Crystal record: In6P3Sb2As (C2/m)

In6P3Sb2As was modelled from Ga2PSb (C2/m; itself made from GaSb by substitution) by replacing Ga by In, then replacing 33.3% of the Sb by As in an ordered pattern.

How was it computed?
Structure relaxed by PBEsol in our DFT code. Relaxed separately: the hybrid HSE06 (our DFT code) and the hybrid HISS+SOC (our DFT code).

Computing times, on virtual CPUs of a shared Intel Xeon server
Method | k-points | One run
PBEsol (our DFT code) | 6×6×5 | 2.4 min on 1 CPU
r2SCAN (our DFT code) | 6×6×5 | 2.4 min on 1 CPU
HSE06 (our DFT code) | 6×6×5 | 1.7 min on 8 CPUs
HISS+SOC (our DFT code) | 6×6×5 | 7.5 min on 16 CPUs
One run is the wall time to compute the 12-atom cell from scratch, at fixed geometry with those k-points, plus any analysis of its bands, orbitals and charges, which differs between methods.

PBEsol: This metal's shear constants change too much with the k-mesh or smearing to give. The formation energy's elemental references include orthorhombic P. HSE06 tends to make a metal's bands too wide and its moments too large, so a GGA is often nearer to measurement. HISS+SOC tends to make a metal's bands too wide and its moments too large, so a GGA is often nearer to measurement. HISS is a doubly range-separated hybrid on PBE, with exact exchange only at middle range. The density of states is a broadened average over interpolated bands, and can be 20% or more from the value at the Fermi level itself.

What does the calculation predict?
Property | PBEsol | HSE06 | HISS+SOC
Formation energy (eV/atom) | −0.013 | −0.009 | n/a
Volume per atom (Å³) | 23.02 | 23.38 | 23.07
Bulk modulus (GPa) | 70 | n/a | n/a
Density of states within 0.4 eV of E_F (states/eV per atom) | 0.44 | 0.36 | 0.34

It has no band gap in PBEsol. It has none in HSE06 or HISS+SOC either. GAM in the program VASP disagrees on the formation energy, giving 0.320 eV/atom.

What is known of its stability?
At 0 K, PBEsol finds no imaginary vibration at the zone centre. Its PBEsol energy of mixing from In2PSb and In2PAs in the C2/m structure is +8 meV/atom.

Where are the atoms?
data_In6P3Sb2As
_symmetry_space_group_name_H-M 'C2/m'
_symmetry_Int_Tables_number 12
_cell_length_a 6.828
_cell_length_b 11.851
_cell_length_c 7.2
_cell_angle_alpha 90
_cell_angle_beta 108.49
_cell_angle_gamma 90
loop_
_atom_site_label
_atom_site_fract_x
_atom_site_fract_y
_atom_site_fract_z
P1 0 0.5 0
P2 0 0.1678 0
In1 0.2277 0 0.2217
In2 0.2482 0.3398 0.2235
As1 0 0 0.5
Sb1 0 0.333 0.5